Relaxed structures: Hf3Au2CuAl3

One point defect at a time was put into Hf3Au2CuAl3: Al vacancy; Au-on-Al antisite; Al-on-Hf antisite. The perfect cell has 27 atoms. Its lattice was held, and the atoms relaxed.

Hf3Au2CuAl3 (P31m), relaxed in r2SCAN:
{"group": "P31m", "cell": {"a": 6.736, "c": 4.01}, "sites": [["Al", "3c", 0, 0.7606, 0.5001], ["Au", "2b", "1/3", "2/3", 0.4998], ["Cu", "1a", 0, 0, 0.0002], ["Hf", "3c", 0, 0.409, 0]]}

Hf3Au2CuAl3 (P31m), relaxed in PBEsol:
{"group": "P31m", "cell": {"a": 6.721, "c": 3.974}, "sites": [["Al", "3c", 0, 0.7598, 0.5], ["Au", "2b", "1/3", "2/3", 0.5], ["Cu", "1a", 0, 0, 0.0001], ["Hf", "3c", 0, 0.4074, 0]]}

A neutral Al vacancy in Hf3Au2CuAl3 (P31m), 27-atom cell, relaxed in r2SCAN:
26
Lattice="6.7358 0 4.0104 -3.3679 5.8333 4.0104 -3.3679 -5.8333 4.0104" pbc="T T T"
Al -0.777 -1.347 1.996
Al 1.555 -0.001 1.996
Hf -2.002 -3.424 3.998
Hf 1.371 -2.375 4.028
Hf -2.74 0.029 4.015
Cu 0.009 -0.016 4.042
Hf 3.966 0.022 3.998
Hf 1.345 2.387 4.015
Hf -1.976 3.422 3.956
Au -0.033 -3.903 6.009
Au -3.357 -1.965 6.011
Au 3.397 -1.923 6.009
Al -0.787 -1.407 6.05
Al 1.612 -0.022 6.05
Al -0.805 1.395 5.998
Au 3.38 1.925 6.011
Au -3.364 1.958 6.02
Au -0.014 3.892 6.02
Hf -2.775 -0.002 8.024
Cu -0.006 0.01 8.03
Hf 1.389 2.402 8.024
Hf 1.412 -2.446 8.067
Al -0.807 -1.402 10.003
Al 1.618 -0.002 10.003
Al -0.809 1.401 10.048
Cu 0.005 -0.008 11.998

A neutral Al vacancy in Hf3Au2CuAl3 (P31m), 27-atom cell, relaxed in PBEsol:
26
Lattice="6.7215 0 3.9736 -3.3607 5.821 3.9736 -3.3607 -5.821 3.9736" pbc="T T T"
Al -0.783 -1.342 1.977
Al 1.554 0.007 1.977
Hf -1.975 3.42 3.924
Hf -2.006 -3.425 3.962
Hf 1.361 -2.357 3.99
Hf -2.724 0.028 3.981
Cu 0.006 -0.01 4.005
Hf 3.969 0.025 3.962
Hf 1.337 2.373 3.981
Au -0.03 -3.894 5.954
Au -3.353 -1.971 5.957
Au 3.388 -1.921 5.954
Al -0.793 -1.409 5.994
Al 1.617 -0.018 5.994
Al -0.807 1.398 5.952
Au 3.384 1.918 5.957
Au -3.357 1.958 5.966
Au -0.017 3.886 5.966
Hf -2.76 -0.004 7.947
Hf 1.383 2.388 7.947
Hf 1.408 -2.438 7.988
Cu -0.003 0.006 7.956
Al -0.809 -1.409 9.911
Al 1.625 -0.003 9.911
Al -0.809 1.402 9.946
Cu 0.003 -0.005 11.885

A neutral Au-on-Al antisite in Hf3Au2CuAl3 (P31m), 27-atom cell, relaxed in r2SCAN:
27
Lattice="6.7358 0 4.0104 -3.3679 5.8333 4.0104 -3.3679 -5.8333 4.0104" pbc="T T T"
Al -0.801 -1.365 1.996
Al 1.583 0.011 1.996
Au -0.781 1.353 2.002
Hf -1.964 3.401 3.934
Hf -1.978 -3.417 4.024
Hf 1.395 -2.417 4.023
Hf -2.731 0.035 3.977
Hf 3.948 0.005 4.024
Hf 1.336 2.383 3.977
Cu 0.048 -0.084 4.082
Au -0.001 -3.895 6.038
Au 3.374 -1.947 6.038
Au -3.324 -1.833 6.002
Al -0.803 1.391 6.021
Au -3.348 1.966 6.001
Au 3.25 1.962 6.002
Au -0.029 3.883 6.001
Al -0.782 -1.404 6.053
Al 1.607 -0.025 6.053
Hf -2.796 0.022 8.036
Cu -0.006 0.01 8.03
Hf 1.379 2.433 8.036
Hf 1.41 -2.443 8.086
Al -0.83 -1.382 9.999
Al 1.612 0.028 9.999
Al -0.805 1.394 10.039
Cu 0.038 -0.066 11.956

A neutral Au-on-Al antisite in Hf3Au2CuAl3 (P31m), 27-atom cell, relaxed in PBEsol:
27
Lattice="6.7215 0 3.9736 -3.3607 5.821 3.9736 -3.3607 -5.821 3.9736" pbc="T T T"
Al -0.8 -1.368 1.977
Al 1.584 0.009 1.977
Au -0.785 1.36 1.983
Hf -2.715 0.038 3.94
Hf 1.325 2.37 3.94
Hf -1.964 3.402 3.898
Hf -1.98 -3.42 3.989
Hf 1.387 -2.403 3.987
Cu 0.046 -0.08 4.043
Hf 3.952 0.005 3.989
Au -3.317 -1.834 5.945
Au -3.342 1.962 5.945
Au 3.246 1.956 5.945
Au -0.028 3.875 5.945
Au -0.002 -3.889 5.984
Au 3.369 -1.943 5.984
Al -0.782 -1.407 5.998
Al 1.61 -0.027 5.998
Al -0.805 1.393 5.965
Hf 1.402 -2.428 8.009
Hf -2.781 0.024 7.961
Cu -0.006 0.011 7.956
Hf 1.37 2.42 7.961
Al -0.832 -1.386 9.906
Al 1.616 0.028 9.906
Al -0.806 1.396 9.948
Cu 0.037 -0.064 11.848

A neutral Al-on-Hf antisite in Hf3Au2CuAl3 (P31m), 27-atom cell, relaxed in r2SCAN:
27
Lattice="6.7358 0 4.0104 -3.3679 5.8333 4.0104 -3.3679 -5.8333 4.0104" pbc="T T T"
Al -0.828 -1.398 2.035
Al 1.625 0.018 2.035
Al -0.796 1.378 2.018
Hf -2.002 -3.456 4.038
Hf 1.389 -2.405 3.984
Hf -2.825 -0.014 3.98
Cu -0.002 0.004 4.019
Hf 3.994 0.006 4.038
Hf 1.424 2.44 3.98
Cu -3.352 5.806 4.026
Hf -1.982 3.433 4.052
Au 0.052 -3.857 6.036
Au -3.446 -1.951 5.984
Au 3.314 -1.973 6.036
Al -0.851 -1.395 5.968
Al 1.633 0.04 5.968
Al -0.792 1.371 6.02
Au -3.367 1.944 6.027
Au 3.412 2.009 5.984
Au 0 3.888 6.027
Al 1.368 -2.37 8.011
Cu 0.035 -0.06 7.997
Hf -2.76 -0.013 8.018
Hf 1.391 2.384 8.018
Al -0.827 -1.385 10.041
Al 1.613 0.024 10.041
Al -0.788 1.364 10.016

A neutral Al-on-Hf antisite in Hf3Au2CuAl3 (P31m), 27-atom cell, relaxed in PBEsol:
27
Lattice="6.7215 0 3.9736 -3.3607 5.821 3.9736 -3.3607 -5.821 3.9736" pbc="T T T"
Al -0.831 -1.4 2.019
Al 1.628 0.019 2.019
Al -0.795 1.377 2.003
Hf -2.804 -0.003 3.943
Hf 1.404 2.427 3.943
Hf -1.994 -3.462 4.003
Hf 1.381 -2.391 3.952
Cu -0.003 0.005 3.984
Hf 3.995 -0.004 4.003
Hf -1.984 3.436 4.015
Cu -3.346 5.795 3.99
Au -3.444 -1.947 5.92
Al -0.86 -1.394 5.911
Al 1.637 0.048 5.911
Au 3.408 2.009 5.92
Au 0.054 -3.847 5.986
Au 3.305 -1.97 5.986
Al -0.794 1.375 5.967
Au -3.359 1.943 5.974
Au -0.003 3.88 5.974
Al 1.369 -2.371 7.933
Cu 0.035 -0.061 7.922
Hf -2.744 -0.017 7.942
Hf 1.387 2.368 7.942
Al -0.787 1.363 9.919
Al -0.832 -1.384 9.951
Al 1.615 0.028 9.951
